Relaxed structures: HfTiSi4

In HfTiSi4, one Ti atom in 6 was replaced by Nb or W. All runs used one cell of 36 atoms, in which the atoms and the lattice relaxed.

Nb substituting for Ti in HfTiSi4 (F222), 1 in 6, relaxed in PBE (VASP):
{"group": "C222", "cell": {"a": 8.769, "b": 14.814, "c": 8.465}, "sites": [["Hf", "4k", 0.25, 0.25, 0.2491], ["Hf", "8l", 0.2499, 0.0834, 0.7499], ["Nb", "2c", 0, 0.5, 0.5], ["Si", "4i", 0, 0, 0.3431], ["Si", "4j", 0, 0.5, 0.1575], ["Si", "4k", 0.25, 0.25, 0.5889], ["Si", "4k", 0.25, 0.25, 0.9101], ["Si", "8l", 0.0001, 0.3323, 0.6577], ["Si", "8l", 0.0001, 0.1666, 0.156], ["Si", "8l", 0.2488, 0.0844, 0.4076], ["Si", "8l", 0.2497, 0.0832, 0.0897], ["Ti", "2a", 0, 0, 0], ["Ti", "4g", 0, 0.3334, 0], ["Ti", "4h", 0, 0.1667, 0.5]]}

W substituting for Ti in HfTiSi4 (F222), 1 in 6, relaxed in PBE (VASP):
{"group": "C222", "cell": {"a": 8.742, "b": 14.774, "c": 8.449}, "sites": [["Hf", "4k", 0.25, 0.25, 0.2507], ["Hf", "8l", 0.2498, 0.0833, 0.7501], ["Si", "4i", 0, 0, 0.3434], ["Si", "4j", 0, 0.5, 0.16], ["Si", "4k", 0.25, 0.25, 0.589], ["Si", "4k", 0.25, 0.25, 0.9113], ["Si", "8l", 0.0003, 0.3329, 0.6579], ["Si", "8l", 0.0007, 0.1668, 0.1556], ["Si", "8l", 0.2484, 0.4159, 0.407], ["Si", "8l", 0.249, 0.0832, 0.0902], ["Ti", "2a", 0, 0, 0], ["Ti", "4g", 0, 0.3338, 0], ["Ti", "4h", 0, 0.1667, 0.5], ["W", "2c", 0, 0.5, 0.5]]}
